Relaxed structures: Ga2TeSe

One point defect at a time was put into a sheet of Ga2TeSe: Ga vacancy (next to 1 Ga and 3 Se); Se-on-Ga antisite (next to 1 Ga and 3 Te). The perfect cell has 64 atoms. Its lattice was held, and the atoms relaxed.

A neutral Ga vacancy (next to 1 Ga and 3 Se) in a sheet of Ga2TeSe, 64-atom cell, relaxed in PBE:
63
Lattice="15.9243 0 0 -7.9621 13.7908 0 0 0 17.8843" pbc="T T F"
Te 5.95 1.159 6.423
Te 9.974 1.159 6.423
Te 0 4.591 6.406
Te 3.979 4.573 6.423
Te 11.946 4.573 6.423
Te 5.991 8.059 6.423
Te 9.934 8.059 6.423
Te -3.986 11.495 6.406
Te 3.986 11.495 6.406
Te 7.962 4.597 6.467
Te -1.991 8.044 6.463
Te 1.991 8.044 6.463
Te 0 11.493 6.463
Te 1.758 1.015 6.914
Te 14.167 1.015 6.914
Te 7.962 11.761 6.914
Ga 7.962 0.02 7.776
Ga 5.958 3.44 7.797
Ga 9.966 3.44 7.797
Ga -1.978 3.485 7.814
Ga 1.978 3.485 7.814
Ga 0 6.869 7.794
Ga 3.998 6.885 7.776
Ga 7.962 6.911 7.797
Ga 11.926 6.885 7.776
Ga -5.933 10.336 7.814
Ga 5.933 10.336 7.814
Ga -2.013 10.356 7.794
Ga 2.013 10.356 7.794
Ga -3.955 13.762 7.814
Ga 3.955 13.762 7.814
Ga 0 0 9.38
Ga 7.962 0.017 10.257
Ga 5.961 3.442 10.268
Ga 9.963 3.442 10.268
Ga -1.986 3.477 10.269
Ga 1.986 3.477 10.269
Ga 0 6.868 10.265
Ga 3.996 6.887 10.257
Ga 7.962 6.907 10.268
Ga 11.928 6.887 10.257
Ga -5.944 10.332 10.269
Ga 5.944 10.332 10.269
Ga -2.014 10.357 10.265
Ga 2.014 10.357 10.265
Ga -3.958 13.772 10.269
Ga 3.958 13.772 10.269
Se 1.862 1.075 11.061
Se 14.063 1.075 11.061
Se 7.962 11.641 11.061
Se 7.962 4.597 11.342
Se -1.996 8.042 11.333
Se 1.996 8.042 11.333
Se 0 11.498 11.333
Se 5.976 1.156 11.379
Se 9.948 1.156 11.379
Se 0 4.605 11.41
Se 3.989 4.597 11.379
Se 11.935 4.597 11.379
Se 5.976 8.037 11.379
Se 9.949 8.037 11.379
Se -3.974 11.488 11.41
Se 3.974 11.488 11.41

A neutral Se-on-Ga antisite (next to 1 Ga and 3 Te) in a sheet of Ga2TeSe, 64-atom cell, spin-polarized, relaxed in PBE:
64
Lattice="15.9243 0 0 -7.9621 13.7908 0 0 0 17.8843" pbc="T T F"
Te 2.097 1.21 6.351
Te 13.828 1.21 6.351
Te 7.962 11.37 6.351
Te 5.965 1.144 6.481
Te 9.96 1.144 6.481
Te 0 4.59 6.513
Te 3.974 4.593 6.481
Te 7.962 4.597 6.476
Te 11.951 4.593 6.481
Te -1.988 8.046 6.478
Te 1.988 8.046 6.478
Te 5.971 8.053 6.481
Te 9.953 8.053 6.481
Te -3.987 11.496 6.513
Te 0 11.49 6.478
Te 3.987 11.496 6.513
Ga 3.942 0.023 7.817
Ga 11.982 0.023 7.817
Ga 1.991 3.403 7.817
Ga 5.969 3.446 7.809
Ga 9.956 3.446 7.809
Ga 13.933 3.403 7.817
Ga -3.979 6.897 7.812
Ga 0 6.901 7.822
Ga 3.979 6.897 7.812
Ga 7.962 6.899 7.809
Ga -1.986 10.341 7.822
Ga 1.986 10.341 7.822
Ga 6.011 10.365 7.817
Ga 9.913 10.365 7.817
Ga 0 13.788 7.812
Se 0 0 8.112
Ga 3.964 0.013 10.294
Ga 11.96 0.013 10.294
Ga 1.994 3.426 10.294
Ga 5.972 3.448 10.277
Ga 9.952 3.448 10.277
Ga 13.931 3.426 10.294
Ga -3.976 6.898 10.281
Ga 0 6.905 10.288
Ga 3.976 6.898 10.281
Ga 7.962 6.895 10.277
Ga -1.982 10.338 10.288
Ga 1.982 10.338 10.288
Ga 5.992 10.351 10.294
Ga 9.933 10.351 10.294
Ga 0 13.785 10.281
Ga 0 0 10.562
Se 5.971 1.149 11.376
Se 9.953 1.149 11.376
Se 0 4.595 11.368
Se 3.981 4.596 11.376
Se 7.962 4.597 11.377
Se 11.944 4.596 11.376
Se -1.99 8.045 11.393
Se 1.99 8.045 11.393
Se 5.972 8.045 11.376
Se 9.952 8.045 11.376
Se -3.983 11.493 11.368
Se 0 11.492 11.393
Se 3.983 11.493 11.368
Se 2.039 1.177 11.502
Se 13.885 1.177 11.502
Se 7.962 11.436 11.502
